Relaxed structures: V3O7

One point defect at a time was put into V3O7: O vacancy (site 2 of 3); V vacancy (7-fold site); Li interstitial. The perfect cell has 40 atoms. Its lattice was held, and the atoms relaxed.

V3O7 (Pmmn), spin-polarized, relaxed in rVV10:
{"group": "Pmmn", "origin": 2, "cell": {"a": 5.425, "b": 10.543, "c": 4.382}, "sites": [["O", "2a", 0.25, 0.25, 0.5228], ["O", "4e", 0.25, 0.5309, 0.4814], ["O", "8g", 0.018, 0.1197, 0.0041], ["V", "2a", 0.25, 0.25, 0.8871], ["V", "4e", 0.25, 0.5213, 0.1185]]}

A neutral O vacancy (site 2 of 3) in V3O7 (Pmmn), 40-atom cell, spin-polarized, relaxed in rVV10:
39
Lattice="-5.4249 0 -4.3816 5.4249 0 -4.3816 0 -10.5428 0" pbc="T T T"
V 0 -0.012 -8.288
O 0 -10.452 -6.693
O -2.583 -8.174 -6.663
O 2.583 -8.174 -6.663
O 0 -2.95 -6.551
O -2.777 -5.267 -6.509
O 2.777 -5.267 -6.509
V 0 -2.875 -4.957
V -2.732 -5.261 -4.911
V 2.732 -5.261 -4.911
O -4.207 -9.143 -4.474
O 4.207 -9.143 -4.474
O -1.485 -6.672 -4.442
O 1.485 -6.672 -4.442
O -4.016 -6.641 -4.387
O 4.016 -6.641 -4.387
O -3.97 -3.893 -4.361
O -1.453 -3.909 -4.414
O 1.453 -3.909 -4.414
O 3.97 -3.893 -4.361
O -4.152 -1.366 -4.386
O -1.243 -1.399 -4.44
O 1.243 -1.399 -4.44
O 4.152 -1.366 -4.386
O -1.273 -9.214 -4.308
O 1.273 -9.214 -4.308
V 0 -7.71 -4.035
V -2.744 -8.119 -3.879
V 2.744 -8.119 -3.879
V -2.706 -2.418 -3.875
V 2.706 -2.418 -3.875
V 0 -0.032 -3.876
O 0 -7.526 -2.266
O -2.681 -2.317 -2.285
O 2.681 -2.317 -2.285
O 0 -0.082 -2.277
O 0 -2.98 -2.092
V 0 -7.679 -0.565
V 0 -2.853 -0.505

A neutral V vacancy (7-fold site) in V3O7 (Pmmn), 40-atom cell, spin-polarized, relaxed in rVV10:
{"group": "Amm2", "cell": {"a": 10.543, "b": 10.85, "c": 8.763}, "sites": [["O", "2a", 0, 0, 0.2942], ["O", "2a", 0, 0, 0.7059], ["O", "4c", 0.2643, 0, 0.2389], ["O", "4c", 0.2981, 0, 0.7373], ["O", "4e", 0.5, 0.2392, 0.2328], ["O", "8f", 0.1366, 0.1218, 0.0054], ["O", "8f", 0.1408, 0.1148, 0.5094], ["O", "8f", 0.2199, 0.2479, 0.7603], ["O", "8f", 0.3702, 0.1322, 0.9949], ["O", "8f", 0.3748, 0.1362, 0.4945], ["V", "2a", 0, 0, 0.4797], ["V", "4c", 0.2472, 0, 0.0578], ["V", "4c", 0.2827, 0, 0.5572], ["V", "4e", 0.5, 0.2374, 0.051], ["V", "8f", 0.2286, 0.2482, 0.9421]]}

A neutral Li interstitial in V3O7 (Pmmn), 40-atom cell, spin-polarized, relaxed in rVV10:
41
Lattice="-5.4249 0 -4.3816 5.4249 0 -4.3816 0 -10.5428 0" pbc="T T T"
V -0.044 -10.51 -8.305
O -0.204 -10.509 -6.709
O -0.079 -7.511 -6.57
O -0.077 -2.964 -6.571
O -2.749 -5.24 -6.54
O 2.692 -5.236 -6.508
Li -3.262 -10.51 -5.928
V -0.034 -7.627 -4.98
V -0.034 -2.847 -4.981
V -2.743 -5.237 -4.94
V 2.686 -5.238 -4.911
O 4.196 -9.153 -4.564
O 1.192 -9.142 -4.616
O 1.193 -1.333 -4.616
O 4.194 -1.322 -4.563
O -4.153 -9.154 -4.443
O -1.3 -9.126 -4.42
O -3.986 -6.62 -4.395
O -1.489 -6.613 -4.402
O 1.423 -6.629 -4.422
O 3.942 -6.633 -4.413
O -3.989 -3.858 -4.397
O -1.487 -3.865 -4.405
O 1.425 -3.844 -4.42
O 3.94 -3.84 -4.411
O -1.299 -1.351 -4.419
O -4.154 -1.323 -4.443
V -0.004 -10.51 -4.015
V 2.686 -8.165 -4.022
V 2.686 -2.31 -4.02
V -2.727 -8.062 -3.828
V -2.727 -2.417 -3.83
O 0.265 -10.509 -2.417
O 2.656 -8.523 -2.448
O 2.656 -1.951 -2.445
O -2.732 -8.157 -2.234
O 0.019 -7.519 -2.167
O 0.017 -2.957 -2.168
O -2.732 -2.32 -2.236
V -0.017 -7.635 -0.578
V -0.017 -2.84 -0.579
